Computed properties of Pb2CdSnSe4 (P3m1)

Pb2CdSnSe4 was built from Pb2CdZnSe4 (P3m1; itself made from CdSe by substitution) by replacing Zn by Sn.

How was it computed?
HSE06: hybrid DFT (our DFT code), gave the structure
r2SCAN: meta-GGA DFT (our DFT code), relaxed for itself
PET-MAD-S 1.6: machine-learned potential, relaxed for itself

Computing times, on virtual CPUs of a shared Intel Xeon server
Method | k-points | One run
HSE06 (our DFT code) | 8×8×2 | 2.4 min on 6 CPUs
HSE06 (VASP) | 4×4×1 | not given
r2SCAN (our DFT code) | 8×8×2 | 2.5 min on 1 CPU
PBE0 (VASP) | 4×4×1 | not given
PET-MAD-S 1.6 | n/a | under 1 s on 1 CPU
One run is the wall time to compute the 8-atom cell from scratch, at fixed geometry with those k-points, plus any analysis of its bands, orbitals and charges, which differs between methods. Semilocal runs correct the energies, forces and stresses of HSE06 (VASP) for a coarse k-mesh, and a single run's time leaves them out.

A machine-learned potential finds that this structure, once disturbed, distorts and gains at least 76 meV per atom. Spin-orbit coupling is left out of the properties listed below, though the crystal holds Pb.

Where are the atoms?
The crystal is trigonal (P3m1). Its primitive cell in extended XYZ format, in Å:
8
Lattice="4.2845 0 0 -2.1423 3.7105 0 0 0 18.0906" pbc="T T T"
Sn 0 0 13.92
Se 0 0 7.697
Se 2.142 1.237 2.889
Se 0 0 17.336
Se 2.142 1.237 12.529
Cd 2.142 1.237 0.061
Pb 0 0 4.306
Pb 2.142 1.237 9.133

What does the calculation predict?
Property | Method and value
Band gap (eV) | HSE06 gives 1.33, r2SCAN gives 1.01
Formation energy (eV/atom) | HSE06 gives −0.439, r2SCAN gives −0.467, PET-MAD-S 1.6 gives −0.468
Volume per atom (Å³) | HSE06 gives 35.95, r2SCAN gives 35.60, PET-MAD-S 1.6 gives 35.76
Harmonic-mean electron mass (m_e) | r2SCAN gives 0.425

In HSE06 the gap is indirect. PBE0 typically makes a semiconductor's gap 0.5 eV too wide. The hybrid PBE0 in the program VASP disagrees on the band gap, giving 2.00 eV. PBEsol in our DFT code disagrees on the band gap, giving 0.65 eV.

What is known of its stability?
At 0 K, PET-MAD-S 1.6 finds a vibration that is very soft or unstable.